Relaxed structures: Sc4N3F3

In Sc4N3F3, every Sc atom was replaced by Y or In. Each began in the structure of Sc4N3F3, and the atoms and the lattice relaxed within its symmetry.

In4N3F3 (C2), held on the lattice of Sc4N3F3, relaxed in PBEsol (VASP):
{"group": "C2", "cell": {"a": 10.135, "b": 5.103, "c": 5.658, "beta": 120.02}, "sites": [["F", "2a", 0, 0.0726, 0], ["F", "4c", 0.2109, 0.4392, 0.5746], ["In", "4c", 0.076, 0.7297, 0.3004], ["In", "4c", 0.1448, 0.2192, 0.8456], ["N", "2b", 0, 0.9896, 0.5], ["N", "4c", 0.1377, 0.5808, 0.002]]}
